Crystal record: Mg6InSn (P-6m2)

The starting structure is a calculated one, made by putting other elements into a structure from the Materials Project or the Crystallography Open Database and relaxing it with the learned potential PET-OMat.

How was it computed?
We optimised the atoms and lattice with plane-wave r2SCAN in our DFT code, keeping the symmetry. For comparison we relaxed it with PBEsol (our DFT code) and the machine-learned potential MACE-MPA-0.

Computing times, on virtual CPUs of a shared AMD EPYC server
Method | k-points | One run
r2SCAN (our DFT code) | 7×7×7 | 52 s on 1 CPU
PBEsol (our DFT code) | 7×7×7 | 32 s on 1 CPU
v2-sregTM (VASP) | 7×7×7 | not given
r2SCAN+D3(BJ) (VASP) | 7×7×7 | not given
HSE06 (our DFT code) | 6×6×6 | 60 s on 6 CPUs
HSE12s (our DFT code) | 6×6×6 | 62 s on 6 CPUs
MACE-MPA-0 | n/a | under 1 s on 1 CPU
One run is the wall time to compute the 8-atom cell from scratch, at fixed geometry with those k-points, plus any analysis of its bands, orbitals and charges, which differs between methods.

The resistivity is only the part that phonons cause in a perfect, ordered crystal, by the Boltzmann equation with harmonic phonons and no thermal expansion. In tests, half of 74 compounds measured 1.1 to 2 times r2SCAN's value, or 1.2 to 2.1 times PBEsol's, in part from their defects. A quarter measured more, carbides often several times as much, and a few about a third less than was computed. The mean over directions is the inverse of the mean conductivity, and is near a polycrystal's value.

What does the calculation predict?
Method | Formation energy (eV/atom) | Volume per atom (Å³) | Resistivity from phonons at 300 K (mean over directions), in μΩ cm | Bulk modulus (GPa)
r2SCAN | −0.109 | 22.20 | 14.3 | n/a
PBEsol | −0.119 | 22.08 | 13.8 | 44
MACE-MPA-0 | −0.097 | 22.75 | n/a | 40

It has no band gap in r2SCAN, and the states at the Fermi level are mainly Mg s and Mg p. It has none in HSE06 or HSE12s either.

What is known of its stability?
At 0 K, r2SCAN finds no imaginary vibration in a supercell of 64 atoms.

Where are the atoms?
The crystal is hexagonal, P-6m2 (No. 187), with a = 6.277 Å, c = 5.204 Å. Its sites are Mg 3j (0.1674, 0.3347, 0), 3k (0.5002, 0.0004, 1/2); In 1e (2/3, 1/3, 0); Sn 1b (0, 0, 1/2).